Crystal record: Mo3As2P (P-62c)

Mo3As2P was derived from MoP (P-6m2) by replacing 66.7% of the P by As in an ordered pattern.

Method
r2SCAN: meta-GGA DFT (our DFT code), gave the structure
HSE06: hybrid DFT (our DFT code), relaxed for itself
PBEsol: plane-wave DFT (our DFT code), relaxed for itself

Computing times, on virtual CPUs of a shared AMD EPYC server
Method | k-points | One run
r2SCAN (our DFT code) | 7×7×5 | 81 s on 1 CPU
r2SCAN (VASP) | 7×7×5 | not given
PBEsol (our DFT code) | 7×7×5 | 34 s on 1 CPU
r2SCAN+rVV10 (VASP) | 7×7×5 | not given
SCAN+rVV10 (VASP) | 7×7×5 | not given
HSE06 (our DFT code) | 7×7×5 | 82 s on 8 CPUs
HISS (our DFT code) | 7×7×5 | 76 s on 8 CPUs
One run is the wall time to compute the 12-atom cell from scratch, at fixed geometry with those k-points, plus any analysis of its bands, orbitals and charges, which differs between methods.

The formation energy's elemental references include orthorhombic P. HSE06 tends to make a metal's bands too wide and its moments too large, so a GGA is often nearer to measurement. The density of states is a broadened average over interpolated bands, and can be 20% or more from the value at the Fermi level itself.

Structure
The crystal is hexagonal (P-62c). Its primitive cell in fractional coordinates:
a, b, c = 5.741, 5.741, 6.549 Å; α, β, γ = 90°, 90°, 120°
As 0.6667 0.6667 0.75
As 0.6667 0.6667 0.25
As 0 0.3333 0.25
As 0.3333 0 0.75
P 0 0.3333 0.75
P 0.3333 0 0.25
Mo 0.0082 0.0082 0
Mo 0.0082 0.0082 0.5
Mo 0.3251 0.6667 0
Mo 0.3251 0.6667 0.5
Mo 0.6667 0.3251 0
Mo 0.6667 0.3251 0.5

Properties
Property | Method and value
Formation energy (eV/atom) | r2SCAN gives −0.403, HSE06 gives −0.435, PBEsol gives −0.431
Volume per atom (Å³) | r2SCAN gives 15.58, HSE06 gives 15.20, PBEsol gives 15.25
Bulk modulus (GPa) | HSE06 gives 224, PBEsol gives 213
Density of states within 0.4 eV of E_F (states/eV per atom) | r2SCAN gives 0.42, HSE06 gives 0.33, PBEsol gives 0.44
Shear modulus (GPa) | HSE06 gives 136, PBEsol gives 121

It has no band gap in r2SCAN, and the states at the Fermi level are mainly Mo d. It has none in HSE06 or HISS either.

Stability
At 0 K, r2SCAN finds no imaginary vibration at the zone centre. Its r2SCAN energy of mixing from MoP and MoAs in the P-6m2 structure is +20 meV/atom.